Orthorhombic FeB4O7 from first principles

The starting structure is that of CuB4O7 (Cmcm), with Cu replaced by Fe.

Method
VASP relaxed the atoms and the lattice in PBE+U, with PBE PAW potentials (B, O, Fe_pv), a 520 eV cutoff, Gaussian smearing of 0.05 eV, U = 5.3 eV on Fe d and 4×4×4 k-points along the computed cell's own vectors. r2SCAN was run once at that geometry, with no U, from the same starting spins. The spins are collinear and spin–orbit coupling is left out, so no moment has an orbital part. An atom's moment is the part within a sphere round it, so the atoms' moments needn't add up to the cell's. In a test, such moments on V to Ni lay typically 0.2 to 0.4 μB from measured ordered moments. In a test, a search of spin orders like the one below ended with antiparallel spins for three in four known antiferromagnets, and with parallel ones for seven in eight ferromagnets.

Computing times, on virtual CPUs of a shared Intel Xeon server
Method | k-points | Work | Runs | Total CPU time
PBE+U (VASP) | 4×4×4 | 1 cell of 24 atoms, relaxed | 5 | 76 min
r2SCAN (VASP) | 4×4×4 | 1 cell of 24 atoms, fixed geometry | 1 | 25 min
A total includes any relaxation, mostly from another method's geometry, and further runs for band edges, spin states, other properties or references, whose cells and meshes can differ.

The PBE+U formation energy is against the pure elements, each relaxed by the same method but with no U on Fe. It includes the fitted corrections of Wang et al. (2021) that the Materials Project uses: −0.687 eV for each O and −2.256 eV for each Fe. In a test on known compounds, such values lay typically 0.05 eV per atom from measured enthalpies, and over 0.18 in one case of ten. It doesn't show whether the crystal is stable against other compounds.

Results
Net spin moment of the 24-atom cell: PBE+U gives 0.00 μB, r2SCAN gives 0.00 μB
Formation energy: PBE+U gives −2.598 eV/atom
Volume: PBE+U gives 7.93 Å³ per atom

In PBE+U the state given has antiparallel spins that cancel, and a gap at the computed k-points. Its spins started with sizes of 5 μB on Fe. The crystal was first relaxed from a start with parallel spins, and one other pattern of signs was then tried at that geometry. That lay 2 meV per atom of Fe below the first state, so it was relaxed in its turn and is the one given. The first had parallel spins, with a net moment of 8.00 μB for this cell. So small a difference leaves the true order open. The relaxation kept the symmetry of the atoms and their starting spins. Any distortions of under 0.02 Å were then averaged out.

Structure
The crystal is orthorhombic (Cmcm). Its 24-atom cell in JSON:
{"lattice_angstrom": [[5.4638, -3.3264, 0.0], [5.4638, 3.3264, 0.0], [0.0, 0.0, 5.2331]], "species": ["B", "B", "B", "B", "B", "B", "B", "B", "O", "O", "O", "O", "O", "O", "O", "O", "O", "O", "O", "O", "O", "O", "Fe", "Fe"], "fractional": [[0.0823, 0.6804, 0.25], [0.295, 0.295, 0.5], [0.3196, 0.9177, 0.25], [0.6804, 0.0823, 0.75], [0.705, 0.705, 0.0], [0.705, 0.705, 0.5], [0.9177, 0.3196, 0.75], [0.295, 0.295, 0.0], [0.0912, 0.9088, 0.25], [0.191, 0.2439, 0.75], [0.2439, 0.191, 0.25], [0.8097, 0.4517, 0.9767], [0.8097, 0.4517, 0.5233], [0.4517, 0.8097, 0.4767], [0.4517, 0.8097, 0.0233], [0.7561, 0.809, 0.75], [0.9088, 0.0912, 0.75], [0.1903, 0.5483, 0.0233], [0.5483, 0.1903, 0.9767], [0.5483, 0.1903, 0.5233], [0.809, 0.7561, 0.25], [0.1903, 0.5483, 0.4767], [0.7782, 0.2218, 0.25], [0.2218, 0.7782, 0.75]]}

Spin moments in μB, in the same order of atoms:
PBE+U: 0.00 0.00 0.00 0.00 0.00 0.00 0.00 0.00 0.01 0.00 0.00 0.02 0.02 −0.02 −0.02 0.00 −0.01 −0.02 0.02 0.02 0.00 −0.02 3.76 −3.76
r2SCAN: 0.00 0.00 0.00 0.00 0.00 0.00 0.00 0.00 0.03 0.00 0.00 0.03 0.03 −0.03 −0.03 0.00 −0.03 −0.03 0.03 0.03 0.00 −0.03 3.65 −3.65